Relaxed structures: Y3Ag3Al8

In Y3Ag3Al8, one Al atom in 16 (5-fold site) was replaced by Si, Zn or Ge. All runs used one cell of 28 atoms, in which the atoms and the lattice relaxed.

Y3Ag3Al8 (C2/m), relaxed in r2SCAN:
{"group": "C2/m", "cell": {"a": 13.445, "b": 9.722, "c": 4.379, "beta": 109.0}, "sites": [["Ag", "2b", 0, 0.5, 0], ["Ag", "4h", 0, 0.3003, 0.5], ["Al", "8j", 0.134, 0.2837, 0.1339], ["Al", "8j", 0.1595, 0.1336, 0.6595], ["Y", "2a", 0, 0, 0], ["Y", "4i", 0.2018, 0.5, 0.7019]]}

Y3Ag3Al8 (C2/m), relaxed in PBEsol:
{"group": "C2/m", "cell": {"a": 13.334, "b": 9.67, "c": 4.354, "beta": 109.05}, "sites": [["Ag", "2b", 0, 0.5, 0], ["Ag", "4h", 0, 0.3025, 0.5], ["Al", "8j", 0.1338, 0.2849, 0.1337], ["Al", "8j", 0.1587, 0.1333, 0.6587], ["Y", "2a", 0, 0, 0], ["Y", "4i", 0.2022, 0.5, 0.7023]]}

Y3Ag3Al8 (C2/m), relaxed in r2SCAN+D3(BJ):
{"group": "C2/m", "cell": {"a": 13.363, "b": 9.665, "c": 4.354, "beta": 109.01}, "sites": [["Ag", "2b", 0, 0.5, 0], ["Ag", "4h", 0, 0.3007, 0.5], ["Al", "8j", 0.1342, 0.2836, 0.1342], ["Al", "8j", 0.1594, 0.1335, 0.6594], ["Y", "2a", 0, 0, 0], ["Y", "4i", 0.2021, 0.5, 0.7021]]}

Y3Ag3Al8 (C2/m), relaxed in HSE06:
{"group": "C2/m", "cell": {"a": 13.489, "b": 9.728, "c": 4.387, "beta": 108.95}, "sites": [["Ag", "2b", 0, 0.5, 0], ["Ag", "4h", 0, 0.3021, 0.5], ["Al", "8j", 0.1356, 0.2838, 0.1354], ["Al", "8j", 0.1587, 0.1332, 0.6586], ["Y", "2a", 0, 0, 0], ["Y", "4i", 0.2027, 0.5, 0.7029]]}

Si substituting for Al (5-fold site) in Y3Ag3Al8 (C2/m), 1 in 16, relaxed in r2SCAN:
28
Lattice="-2.1748 4.9044 6.3282 -2.1752 -4.8731 6.304 8.7041 0.0004 0.0014" pbc="T T T"
Al 2.178 -1.308 1.999
Al 2.171 1.294 1.999
Al 6.533 1.272 2.019
Al 6.527 -1.323 2.065
Y 0.011 0.009 3.782
Y 4.34 -0.018 3.774
Al 2.175 -2.111 4.615
Al 2.219 2.141 4.597
Al 6.484 2.153 4.582
Al 6.532 -2.1 4.66
Ag 4.342 -2.002 6.318
Ag 0.012 -1.935 6.317
Ag 2.214 0.007 6.331
Ag 6.491 0.037 6.309
Ag -0.003 1.967 6.313
Ag 4.356 2.059 6.296
Y 2.227 4.886 6.316
Y 6.481 4.89 6.32
Al -2.18 -2.092 7.995
Al -2.172 2.131 8.016
Al 2.174 2.123 7.989
Al 2.182 -2.105 8.084
Y 0.009 0.017 8.869
Y 4.348 0.022 8.859
Al -2.174 -1.28 10.618
Si 2.175 -1.177 10.623
Al -2.178 1.322 10.635
Al 2.183 1.343 10.597

Si substituting for Al (5-fold site) in Y3Ag3Al8 (C2/m), 1 in 16, relaxed in PBEsol:
28
Lattice="-2.1626 4.8769 6.2735 -2.1628 -4.8456 6.2494 8.6541 0.0002 0.0012" pbc="T T T"
Al 2.165 -1.299 1.97
Al 6.49 -1.312 2.04
Al 2.159 1.283 1.964
Al 6.496 1.264 1.993
Y 0.013 0.011 3.743
Y 4.314 -0.015 3.736
Al 6.449 2.127 4.547
Al 2.162 -2.086 4.581
Al 6.495 -2.077 4.624
Al 2.205 2.117 4.556
Ag 4.33 2.032 6.241
Ag 4.318 -1.966 6.263
Ag 0.01 -1.891 6.262
Ag 2.206 0.01 6.273
Ag 6.448 0.036 6.256
Ag -0.003 1.926 6.259
Y 2.222 4.855 6.26
Y 6.435 4.858 6.264
Al -2.167 -2.068 7.927
Al -2.161 2.105 7.947
Al 2.163 2.101 7.917
Al 2.169 -2.081 8.003
Y 0.012 0.015 8.8
Y 4.32 0.018 8.788
Al -2.162 -1.271 10.541
Si 2.163 -1.173 10.537
Al 2.171 1.333 10.513
Al -2.166 1.311 10.558

Si substituting for Al (5-fold site) in Y3Ag3Al8 (C2/m), 1 in 16, relaxed in r2SCAN+D3(BJ):
28
Lattice="-2.1632 4.8699 6.2929 -2.1637 -4.8389 6.2688 8.6574 0.0005 0.0013" pbc="T T T"
Al 2.166 -1.298 1.987
Al 2.16 1.285 1.986
Al 6.498 1.263 2.006
Al 6.492 -1.314 2.052
Y 4.317 -0.017 3.75
Y 0.011 0.011 3.758
Al 2.163 -2.097 4.586
Al 6.497 -2.087 4.631
Al 2.207 2.127 4.568
Al 6.45 2.138 4.553
Ag 4.318 -1.979 6.283
Ag 0.012 -1.914 6.282
Ag 2.202 0.008 6.294
Ag 6.456 0.036 6.274
Ag -0.003 1.947 6.277
Ag 4.332 2.036 6.262
Y 2.213 4.852 6.282
Y 6.448 4.855 6.286
Al 2.162 2.109 7.949
Al -2.168 -2.078 7.954
Al 2.17 -2.09 8.041
Al -2.16 2.116 7.974
Y 0.009 0.017 8.823
Y 4.324 0.022 8.812
Al 2.171 1.332 10.54
Al -2.162 -1.271 10.559
Si 2.164 -1.174 10.562
Al -2.166 1.313 10.576

Si substituting for Al (5-fold site) in Y3Ag3Al8 (C2/m), 1 in 16, relaxed in HSE06:
28
Lattice="-2.1755 4.9116 6.351 -2.1762 -4.8813 6.3273 8.7084 0.0006 0.0017" pbc="T T T"
Al 2.181 -1.306 1.993
Al 2.174 1.295 1.99
Al 6.535 1.272 2.018
Al 6.528 -1.315 2.063
Y 0.014 0.006 3.781
Y 4.34 -0.015 3.778
Al 2.178 -2.113 4.611
Al 2.22 2.142 4.59
Al 6.488 2.152 4.581
Al 6.534 -2.1 4.655
Ag 4.348 -2.002 6.339
Ag 0.009 -1.913 6.339
Ag 6.485 0.037 6.335
Ag -0.001 1.948 6.337
Ag 4.357 2.059 6.32
Y 2.238 4.889 6.337
Y 6.475 4.896 6.344
Ag 2.225 0.008 6.353
Al -2.181 -2.094 8.048
Al 2.177 2.121 8.042
Al 2.184 -2.104 8.129
Al -2.174 2.132 8.07
Y 0.009 0.017 8.914
Y 4.352 0.019 8.901
Al 2.186 1.335 10.645
Al -2.175 -1.279 10.674
Si 2.177 -1.179 10.668
Al -2.179 1.319 10.69

Zn substituting for Al (5-fold site) in Y3Ag3Al8 (C2/m), 1 in 16, relaxed in r2SCAN:
28
Lattice="-2.1828 4.8636 6.3506 -2.1827 -4.8558 6.3447 8.7278 -0.0002 -0.0011" pbc="T T T"
Y 4.36 0.001 0.002
Al 2.176 -1.298 2.019
Al 6.551 -1.3 2.019
Al 2.177 1.298 2.016
Al 6.549 1.296 2.006
Y -0.001 0.023 3.794
Y 4.365 0.014 3.783
Al 2.19 -2.108 4.632
Al 6.537 -2.112 4.629
Al 2.232 2.147 4.63
Al 6.495 2.149 4.622
Ag 0.004 -1.93 6.341
Ag 4.358 -1.925 6.338
Ag 2.178 0.003 6.349
Ag 6.548 0.007 6.327
Ag 0.002 1.933 6.35
Ag 4.361 1.928 6.36
Y -2.178 4.862 6.35
Al -2.184 -2.095 8.043
Al 2.181 -2.106 8.1
Al -2.184 2.1 8.053
Al 2.182 2.11 8.074
Y 0.003 0 8.916
Y 4.357 -0.001 8.92
Al -2.181 -1.31 10.674
Zn 2.18 -1.272 10.656
Al -2.182 1.297 10.678
Al 2.179 1.253 10.694

Zn substituting for Al (5-fold site) in Y3Ag3Al8 (C2/m), 1 in 16, relaxed in PBEsol:
28
Lattice="-2.1698 4.8364 6.2962 -2.1696 -4.8281 6.2898 8.6767 -0.0001 -0.0007" pbc="T T T"
Y 4.336 0 0.002
Al 2.163 -1.288 1.993
Al 6.512 -1.29 1.995
Al 2.163 1.289 1.991
Al 6.512 1.287 1.982
Y 4.339 0.017 3.747
Y 0 0.022 3.759
Al 2.179 -2.085 4.597
Al 6.497 -2.09 4.594
Al 2.221 2.126 4.596
Al 6.455 2.129 4.587
Ag 0.005 -1.898 6.287
Ag 4.332 -1.897 6.283
Ag 2.166 0.004 6.294
Ag 6.51 0.008 6.269
Ag 0.003 1.904 6.294
Ag 4.335 1.901 6.307
Y -2.167 4.833 6.295
Al -2.171 -2.069 7.968
Al 2.169 -2.079 8.029
Al -2.171 2.076 7.979
Al 2.169 2.085 8.001
Y 0.003 0 8.842
Y 4.333 0 8.846
Al -2.168 -1.299 10.59
Zn 2.167 -1.267 10.571
Al 2.167 1.236 10.611
Al -2.168 1.288 10.594

Zn substituting for Al (5-fold site) in Y3Ag3Al8 (C2/m), 1 in 16, relaxed in r2SCAN+D3(BJ):
28
Lattice="-2.1703 4.8359 6.3095 -2.1701 -4.8282 6.3037 8.678 -0.0002 -0.001" pbc="T T T"
Y 4.335 0.001 0.003
Al 2.164 -1.29 2.005
Al 6.513 -1.292 2.006
Al 2.164 1.29 2.003
Al 6.512 1.287 1.992
Y -0.001 0.022 3.768
Y 4.34 0.014 3.757
Al 2.178 -2.097 4.601
Al 6.499 -2.101 4.598
Al 2.219 2.135 4.598
Al 6.458 2.138 4.59
Ag 0.005 -1.915 6.301
Ag 4.333 -1.912 6.297
Ag 2.166 0.003 6.308
Ag 6.511 0.007 6.286
Ag 0.003 1.919 6.308
Ag 4.336 1.914 6.32
Y -2.166 4.834 6.309
Al -2.171 -2.083 7.992
Al -2.171 2.089 8.003
Al 2.17 2.098 8.024
Al 2.169 -2.094 8.05
Y 0.002 0 8.859
Y 4.333 0 8.863
Al -2.169 -1.301 10.605
Zn 2.167 -1.265 10.587
Al 2.167 1.243 10.625
Al -2.169 1.289 10.61

Zn substituting for Al (5-fold site) in Y3Ag3Al8 (C2/m), 1 in 16, relaxed in HSE06:
28
Lattice="-2.1866 4.8736 6.3706 -2.1865 -4.8689 6.367 8.7416 -0.0001 -0.0016" pbc="T T T"
Al 2.179 -1.296 2.017
Al 6.561 -1.297 2.011
Al 2.181 1.297 2.016
Al 6.558 1.296 2.003
Y -0.002 0.019 3.797
Y 4.372 0.016 3.787
Al 2.192 -2.112 4.634
Al 6.548 -2.115 4.626
Al 2.227 2.144 4.634
Al 6.514 2.145 4.627
Y -2.18 -4.868 6.365
Y 2.178 -4.866 6.367
Ag 0.002 -1.928 6.363
Ag 4.367 -1.916 6.359
Ag -2.18 0.003 6.352
Ag 2.178 0.001 6.369
Ag 0.002 1.926 6.371
Ag 4.367 1.912 6.383
Al -2.187 -2.102 8.09
Al 2.184 -2.112 8.13
Al -2.188 2.103 8.096
Al 2.185 2.113 8.115
Y 0.002 -0.001 8.952
Y 4.364 -0.003 8.957
Al -2.185 -1.309 10.72
Zn 2.183 -1.28 10.705
Al -2.186 1.294 10.721
Al 2.182 1.257 10.735

Ge substituting for Al (5-fold site) in Y3Ag3Al8 (C2/m), 1 in 16, relaxed in r2SCAN:
28
Lattice="-2.1766 4.9196 6.3303 -2.1774 -4.8939 6.3102 8.7126 0.0008 0.0016" pbc="T T T"
Al 2.181 -1.31 2.009
Al 2.173 1.294 2.013
Al 6.539 1.276 2.02
Al 6.532 -1.326 2.059
Y 0.008 -0.003 3.788
Y 4.347 -0.02 3.778
Al 2.171 -2.116 4.629
Al 2.203 2.127 4.623
Al 6.51 2.139 4.6
Al 6.546 -2.103 4.662
Ag 0.005 -1.968 6.325
Ag 4.354 -2.01 6.327
Ag 2.199 -0.002 6.339
Ag 6.516 0.026 6.32
Ag -0.007 1.991 6.317
Ag 4.364 2.01 6.327
Y 2.215 4.908 6.322
Y 6.503 4.916 6.328
Al -2.181 -2.107 8.008
Al 2.183 -2.125 8.045
Al -2.172 2.142 8.018
Al 2.175 2.131 7.975
Y 0.002 0.025 8.862
Y 4.36 0.027 8.854
Al -2.175 -1.284 10.623
Ge 2.178 -1.17 10.625
Al -2.18 1.32 10.636
Al 2.187 1.396 10.58

Ge substituting for Al (5-fold site) in Y3Ag3Al8 (C2/m), 1 in 16, relaxed in PBEsol:
28
Lattice="-2.1645 4.8909 6.2761 -2.1649 -4.8661 6.2569 8.6629 0.0004 0.0014" pbc="T T T"
Al 2.168 -1.3 1.979
Al 6.495 -1.314 2.033
Al 2.16 1.284 1.98
Al 6.502 1.268 1.995
Y 0.009 0 3.749
Y 4.321 -0.019 3.742
Al 2.157 -2.091 4.594
Al 6.508 -2.08 4.625
Al 2.19 2.102 4.58
Al 6.473 2.112 4.566
Ag 4.329 -1.972 6.274
Ag 0.005 -1.926 6.271
Ag 2.19 0 6.283
Ag 6.475 0.025 6.267
Ag -0.005 1.949 6.264
Ag 4.337 1.983 6.271
Y 2.208 4.877 6.267
Y 6.46 4.884 6.272
Al -2.168 -2.082 7.939
Al -2.161 2.116 7.948
Al 2.163 2.108 7.908
Al 2.17 -2.102 7.971
Y 0.004 0.022 8.792
Y 4.332 0.023 8.786
Al -2.163 -1.276 10.546
Ge 2.166 -1.169 10.541
Al 2.173 1.381 10.502
Al -2.167 1.308 10.559

Ge substituting for Al (5-fold site) in Y3Ag3Al8 (C2/m), 1 in 16, relaxed in r2SCAN+D3(BJ):
28
Lattice="-2.1651 4.8844 6.2953 -2.166 -4.8587 6.2752 8.6663 0.0008 0.0015" pbc="T T T"
Al 2.169 -1.3 1.997
Al 6.498 -1.317 2.047
Al 2.161 1.285 2
Al 6.505 1.267 2.008
Y 0.008 -0.001 3.764
Y 4.324 -0.019 3.754
Al 2.159 -2.101 4.6
Al 6.511 -2.09 4.633
Al 2.192 2.114 4.593
Al 6.475 2.125 4.571
Ag 4.33 -1.987 6.292
Ag 0.005 -1.945 6.29
Ag 2.188 -0.001 6.302
Ag 6.481 0.026 6.284
Ag -0.006 1.969 6.282
Ag 4.341 1.989 6.292
Y 2.201 4.873 6.288
Y 6.47 4.88 6.294
Al 2.163 2.117 7.935
Al -2.17 -2.092 7.967
Al 2.171 -2.11 8.004
Al -2.161 2.127 7.976
Y 0.002 0.024 8.816
Y 4.337 0.027 8.809
Al 2.175 1.383 10.524
Al -2.164 -1.275 10.565
Ge 2.166 -1.166 10.565
Al -2.168 1.311 10.578

Ge substituting for Al (5-fold site) in Y3Ag3Al8 (C2/m), 1 in 16, relaxed in HSE06:
28
Lattice="-2.1765 4.9287 6.3545 -2.1779 -4.9037 6.3348 8.7143 0.0013 0.0019" pbc="T T T"
Al 2.183 -1.308 2.003
Al 2.175 1.294 2.004
Al 6.539 1.278 2.017
Al 6.531 -1.318 2.056
Y 0.009 -0.007 3.788
Y 4.346 -0.014 3.784
Al 2.174 -2.117 4.624
Al 2.199 2.126 4.614
Al 6.516 2.136 4.598
Al 6.545 -2.102 4.655
Ag 0.003 -1.951 6.349
Ag 6.512 0.027 6.346
Ag -0.003 1.978 6.342
Y 2.221 4.914 6.345
Ag 4.356 -2.006 6.35
Ag 2.206 0 6.363
Ag 4.363 2.012 6.351
Y 6.5 4.925 6.353
Al 2.176 2.129 8.035
Al -2.181 -2.107 8.064
Al 2.184 -2.123 8.093
Al -2.174 2.143 8.073
Y 0.002 0.025 8.907
Y 4.362 0.026 8.9
Al 2.188 1.384 10.637
Al -2.175 -1.28 10.68
Ge 2.178 -1.181 10.674
Al -2.18 1.319 10.693
